Relaxed structures: CsCd4Bi3

A uniaxial stress strained CsCd4Bi3 along [110]. Positive strain is tensile. Indices refer to the conventional cell of the ordered crystal (P4/mmm). The atoms and the rest of the lattice relaxed, so that the only stress is the imposed one.

CsCd4Bi3 (P4/mmm), unstable to distortion according to a learned potential, relaxed in AM05 (SIESTA):
{"group": "P4/mmm", "cell": {"a": 4.86, "c": 11.318}, "sites": [["Bi", "1b", 0, 0, 0.5], ["Bi", "2h", 0.5, 0.5, 0.1812], ["Cd", "4i", 0, 0.5, 0.3332], ["Cs", "1a", 0, 0, 0]]}

CsCd4Bi3 (P4/mmm), -1.2% uniaxial strain along [110], relaxed in r2SCAN (VASP):
{"group": "Cmmm", "cell": {"a": 6.769, "b": 6.899, "c": 11.728}, "sites": [["Bi", "2d", 0, 0, 0.5], ["Bi", "4l", 0, 0.5, 0.1888], ["Cd", "8m", 0.25, 0.25, 0.3349], ["Cs", "2a", 0, 0, 0]]}

CsCd4Bi3 (P4/mmm), -1.2% uniaxial strain along [110], relaxed in PBEsol (VASP):
{"group": "Cmmm", "cell": {"a": 6.792, "b": 6.882, "c": 11.118}, "sites": [["Bi", "2d", 0, 0, 0.5], ["Bi", "4l", 0, 0.5, 0.1787], ["Cd", "8m", 0.25, 0.25, 0.3318], ["Cs", "2a", 0, 0, 0]]}

CsCd4Bi3 (P4/mmm), -1.2% uniaxial strain along [110], relaxed in AM05 (SIESTA):
{"group": "Cmmm", "cell": {"a": 6.775, "b": 6.869, "c": 11.466}, "sites": [["Bi", "2d", 0, 0, 0.5], ["Bi", "4l", 0, 0.5, 0.1814], ["Cd", "8m", 0.25, 0.25, 0.3331], ["Cs", "2a", 0, 0, 0]]}

CsCd4Bi3 (P4/mmm), +1.2% uniaxial strain along [110], relaxed in r2SCAN (VASP):
{"group": "Cmmm", "cell": {"a": 6.813, "b": 6.934, "c": 11.652}, "sites": [["Bi", "2d", 0, 0, 0.5], ["Bi", "4l", 0, 0.5, 0.1888], ["Cd", "8m", 0.25, 0.25, 0.3349], ["Cs", "2a", 0, 0, 0]]}

CsCd4Bi3 (P4/mmm), +1.2% uniaxial strain along [110], relaxed in PBEsol (VASP):
{"group": "Cmmm", "cell": {"a": 6.851, "b": 6.957, "c": 10.937}, "sites": [["Bi", "2d", 0, 0, 0.5], ["Bi", "4l", 0, 0.5, 0.1784], ["Cd", "8m", 0.25, 0.25, 0.3321], ["Cs", "2a", 0, 0, 0]]}

CsCd4Bi3 (P4/mmm), +2.4% uniaxial strain along [110], relaxed in r2SCAN (VASP):
{"group": "Cmmm", "cell": {"a": 6.774, "b": 7.016, "c": 11.62}, "sites": [["Bi", "2d", 0, 0, 0.5], ["Bi", "4l", 0, 0.5, 0.1892], ["Cd", "8m", 0.25, 0.25, 0.3351], ["Cs", "2a", 0, 0, 0]]}

CsCd4Bi3 (P4/mmm), +2.4% uniaxial strain along [110], relaxed in PBEsol (VASP):
{"group": "Cmmm", "cell": {"a": 6.836, "b": 7.039, "c": 10.849}, "sites": [["Bi", "2d", 0, 0, 0.5], ["Bi", "4l", 0, 0.5, 0.1782], ["Cd", "8m", 0.25, 0.25, 0.3322], ["Cs", "2a", 0, 0, 0]]}

CsCd4Bi3 (P4/mmm), +2.4% uniaxial strain along [110], relaxed in AM05 (SIESTA):
{"group": "Cmmm", "cell": {"a": 6.867, "b": 7.022, "c": 11.121}, "sites": [["Bi", "2d", 0, 0, 0.5], ["Bi", "4l", 0, 0.5, 0.1812], ["Cd", "8m", 0.25, 0.25, 0.3336], ["Cs", "2a", 0, 0, 0]]}

CsCd4Bi3 (P4/mmm), +2.4% uniaxial strain along [110], other dimensions held, relaxed in r2SCAN (VASP):
{"group": "Cmmm", "cell": {"a": 6.852, "b": 7.016, "c": 11.693}, "sites": [["Bi", "2d", 0, 0, 0.5], ["Bi", "4l", 0, 0.5, 0.1919], ["Cd", "8m", 0.25, 0.25, 0.3362], ["Cs", "2a", 0, 0, 0]]}

CsCd4Bi3 (P4/mmm), +2.4% uniaxial strain along [110], other dimensions held, relaxed in PBEsol (VASP):
{"group": "Cmmm", "cell": {"a": 6.874, "b": 7.039, "c": 11.008}, "sites": [["Bi", "2d", 0, 0, 0.5], ["Bi", "4l", 0, 0.5, 0.1819], ["Cd", "8m", 0.25, 0.25, 0.3336], ["Cs", "2a", 0, 0, 0]]}

CsCd4Bi3 (P4/mmm), +2.4% uniaxial strain along [110], other dimensions held, relaxed in AM05 (SIESTA):
{"group": "Cmmm", "cell": {"a": 6.857, "b": 7.022, "c": 11.366}, "sites": [["Bi", "2d", 0, 0, 0.5], ["Bi", "4l", 0, 0.5, 0.185], ["Cd", "8m", 0.25, 0.25, 0.335], ["Cs", "2a", 0, 0, 0]]}
